Relaxed structures: MnPtGa

In MnPtGa, every Ga atom was replaced by Ge or In. Each began in the structure of MnPtGa, and the atoms and the lattice relaxed within its symmetry.

MnPtGa (P63/mmc), spin-polarized, relaxed in PBE (VASP):
{"group": "P6_3/mmc", "cell": {"a": 4.35, "c": 5.528}, "sites": [["Ga", "2d", "1/3", "2/3", 0.75], ["Mn", "2a", 0, 0, 0], ["Pt", "2c", "1/3", "2/3", 0.25]]}
